Computed properties of TaW2Pt (Fm-3m)

TaW2Pt was built from TaW2Ag (Fm-3m; itself made from W by substitution) by replacing Ag by Cu, then replacing Cu by Pt.

The geometry is from PBEsol (VASP, 500 eV cutoff) under symmetry constraints. Single-point runs followed with the hybrid HSE06 (VASP) and PBEsol+SOC (VASP). Values from the machine-learned potential PET-OMat-S follow a separate relaxation.

Computing times, on virtual CPUs of a shared Intel Xeon server
Method | k-points | One run
PBEsol (VASP) | 10×10×10 | not given
PBEsol+SOC (VASP) | 10×10×10 | not given
r2SCAN (GPAW) | 10×10×10 | 2 min on 6 CPUs
HSE06 (VASP) | 8×8×8 | not given
RPA@PBEsol (VASP) | n/a | not given
PET-OMat-S | n/a | under 1 s on 1 CPU
One run is the wall time to compute the 4-atom cell from scratch, at fixed geometry with those k-points, plus any analysis of its bands, orbitals and charges, which differs between methods. HSE06 (VASP) takes its exact exchange from every second k-point along each axis. The RPA's time for a cell covers about twenty starts of its program, on the primitive cell and several k-meshes, which count as one run.

A machine-learned potential finds that this structure, once disturbed, distorts and gains at least 262 meV per atom. The Fermi velocity is from interpolated bands, which at times puts it 10 to 20% too low. HSE06 tends to make a metal's bands too wide and its moments too large, so a GGA is often nearer to measurement. The density of states is a broadened average over interpolated bands, and can be 20% or more from the value at the Fermi level itself.

The crystal is cubic (Fm-3m). Its primitive cell in POSCAR format:
TaW2Pt
1.0
0 3.1764 3.1764
3.1764 0 3.1764
3.1764 3.1764 0
Pt Ta W
1 1 2
Direct
0 0 0
0.5 0.5 0.5
0.75 0.75 0.75
0.25 0.25 0.25

Formation energy (eV/atom): PBEsol gives 0.176, PET-OMat-S gives 0.184
Volume per atom (Å³): PBEsol gives 16.02, PET-OMat-S gives 16.56
Bulk modulus (GPa): PET-OMat-S gives 239
Density of states at E_F (states/eV per atom): PBEsol gives 1.24, HSE06 gives 0.81, PBEsol+SOC gives 1.34
Highest phonon at Γ (cm⁻¹): PBEsol gives 180, PET-OMat-S gives 171
Mean Fermi velocity (10⁵ m/s): PBEsol gives 2.6, HSE06 gives 3.8

It has no band gap in PBEsol, and the states at the Fermi level are mainly W d and Pt d. It has none in HSE06 either.

At 0 K, PBEsol finds no imaginary vibration at the zone centre, though PET-OMat-S finds it unstable, with imaginary vibration in a supercell of 32 atoms (down to 54i cm⁻¹). In PBEsol it is unstable against its elements. The RPA's numerical error is about 5 meV per atom in a crystal with a clear gap and 15 in one without (40 in a magnetic metal), or at times three times that, so it doesn't resolve smaller differences. In RPA@PBEsol (VASP), at the PBEsol geometry and so with some strain energy, this crystal's formation energy from the elements is 0.195 eV/atom.